Relaxed structures: In3AlNP3

The amount of Ge in In3AlNP3 was varied, by putting it in place of one Al atom in cells of 48 and 32 atoms. In each cell the atoms and the lattice relaxed.

Ge substituting for Al in In3AlNP3 (Amm2), 16.7% Ge, relaxed in PBE:
{"group": "C2", "cell": {"a": 17.755, "b": 11.262, "c": 11.239, "beta": 108.17}, "sites": [["Al", "2b", 0, 0.9978, 0.5], ["Al", "4c", 0.167, 0.4954, 0.834], ["Al", "4c", 0.1676, 0.998, 0.3339], ["Ge", "2a", 0, 0.4965, 0], ["In", "2a", 0, 0.0219, 0], ["In", "2b", 0, 0.5232, 0.5], ["In", "4c", 0.0084, 0.2379, 0.7643], ["In", "4c", 0.0091, 0.7404, 0.2665], ["In", "4c", 0.1595, 0.2375, 0.0667], ["In", "4c", 0.1597, 0.7398, 0.5695], ["In", "4c", 0.1664, 0.0219, 0.8323], ["In", "4c", 0.1675, 0.5253, 0.3349], ["In", "4c", 0.1732, 0.2398, 0.597], ["In", "4c", 0.1748, 0.74, 0.1011], ["N", "4c", 0.0832, 0.1247, 0.9163], ["N", "4c", 0.0837, 0.6261, 0.4174], ["N", "4c", 0.2494, 0.1258, 0.7491], ["P", "4c", 0.0806, 0.8801, 0.6617], ["P", "4c", 0.0808, 0.3808, 0.1614], ["P", "4c", 0.0825, 0.6147, 0.9177], ["P", "4c", 0.0836, 0.1144, 0.4161], ["P", "4c", 0.0855, 0.3811, 0.6715], ["P", "4c", 0.0863, 0.8814, 0.1722], ["P", "4c", 0.248, 0.3796, 0.9961], ["P", "4c", 0.2482, 0.8807, 0.4961], ["P", "4c", 0.2496, 0.6148, 0.751]]}

Ge substituting for Al in In3AlNP3 (Amm2), 25% Ge, relaxed in PBE:
{"group": "Imm2", "cell": {"a": 7.976, "b": 15.872, "c": 11.269}, "sites": [["Al", "2b", 0, 0.5, 0.5022], ["Al", "4d", 0, 0.2509, 0.5053], ["Ge", "2a", 0, 0, 0.5041], ["In", "2a", 0, 0, 0.9764], ["In", "2b", 0, 0.5, 0.9711], ["In", "4d", 0, 0.25, 0.9764], ["In", "8e", 0.2258, 0.3759, 0.7597], ["In", "8e", 0.2262, 0.1265, 0.762], ["N", "4d", 0, 0.125, 0.8749], ["N", "4d", 0, 0.3747, 0.8741], ["P", "4c", 0.2432, 0.5, 0.6184], ["P", "4c", 0.2432, 0, 0.6196], ["P", "4d", 0, 0.124, 0.3863], ["P", "4d", 0, 0.3749, 0.3845], ["P", "8e", 0.2442, 0.2503, 0.62]]}
